Relaxed structures: Pu2Co

Biaxial strain was applied to Pu2Co in the (0001) plane. Positive strain is tensile. The atoms and the rest of the lattice relaxed, so that the only stress is the imposed one.

Pu2Co (P-62m), spin-polarized, unstable to distortion according to a learned potential, relaxed in PBEsol:
{"group": "P-62m", "cell": {"a": 6.933, "c": 4.17}, "sites": [["Co", "1b", 0, 0, 0.5], ["Co", "2c", "1/3", "2/3", 0], ["Pu", "3f", 0, 0.2655, 0], ["Pu", "3g", 0, 0.593, 0.5]]}

Pu2Co (P-62m), spin-polarized, unstable to distortion according to a learned potential, relaxed in r2SCAN (doubtful):
{"group": "P-62m", "cell": {"a": 6.993, "c": 4.673}, "sites": [["Co", "1b", 0, 0, 0.5], ["Co", "2c", "1/3", "2/3", 0], ["Pu", "3f", 0, 0.265, 0], ["Pu", "3g", 0, 0.5983, 0.5]]}

Pu2Co (P-62m), +1.2% biaxial strain in the (0001) plane, spin-polarized, relaxed in PBEsol:
{"group": "P-62m", "cell": {"a": 7.014, "c": 4.083}, "sites": [["Co", "1b", 0, 0, 0.5], ["Co", "2c", "1/3", "2/3", 0], ["Pu", "3f", 0, 0.2657, 0], ["Pu", "3g", 0, 0.5927, 0.5]]}

Pu2Co (P-62m), +1.2% biaxial strain in the (0001) plane, spin-polarized, relaxed in r2SCAN (doubtful):
{"group": "P-62m", "cell": {"a": 7.077, "c": 4.582}, "sites": [["Co", "1b", 0, 0, 0.5], ["Co", "2c", "1/3", "2/3", 0], ["Pu", "3f", 0, 0.2645, 0], ["Pu", "3g", 0, 0.5984, 0.5]]}

Pu2Co (P-62m), +2.4% biaxial strain in the (0001) plane, spin-polarized, relaxed in PBEsol:
{"group": "P-62m", "cell": {"a": 7.097, "c": 3.99}, "sites": [["Co", "1b", 0, 0, 0.5], ["Co", "2c", "1/3", "2/3", 0], ["Pu", "3f", 0, 0.2654, 0], ["Pu", "3g", 0, 0.5921, 0.5]]}

Pu2Co (P-62m), +2.4% biaxial strain in the (0001) plane, spin-polarized, relaxed in r2SCAN (doubtful):
{"group": "P-62m", "cell": {"a": 7.161, "c": 4.491}, "sites": [["Co", "1b", 0, 0, 0.5], ["Co", "2c", "1/3", "2/3", 0], ["Pu", "3f", 0, 0.2635, 0], ["Pu", "3g", 0, 0.598, 0.5]]}

Pu2Co (P-62m), +3.6% biaxial strain in the (0001) plane, spin-polarized, relaxed in PBEsol:
{"group": "P-62m", "cell": {"a": 7.181, "c": 3.896}, "sites": [["Co", "1b", 0, 0, 0.5], ["Co", "2c", "1/3", "2/3", 0], ["Pu", "3f", 0, 0.265, 0], ["Pu", "3g", 0, 0.5913, 0.5]]}

Pu2Co (P-62m), +3.6% biaxial strain in the (0001) plane, spin-polarized, relaxed in r2SCAN (doubtful):
{"group": "P-62m", "cell": {"a": 7.245, "c": 4.408}, "sites": [["Co", "1b", 0, 0, 0.5], ["Co", "2c", "1/3", "2/3", 0], ["Pu", "3f", 0, 0.2627, 0], ["Pu", "3g", 0, 0.5979, 0.5]]}

Pu2Co (P-62m), +3.6% biaxial strain in the (0001) plane, other dimensions held, spin-polarized, relaxed in PBEsol (doubtful):
{"group": "P-62m", "cell": {"a": 7.181, "c": 4.172}, "sites": [["Co", "1b", 0, 0, 0.5], ["Co", "2c", "1/3", "2/3", 0], ["Pu", "3f", 0, 0.266, 0], ["Pu", "3g", 0, 0.5939, 0.5]]}
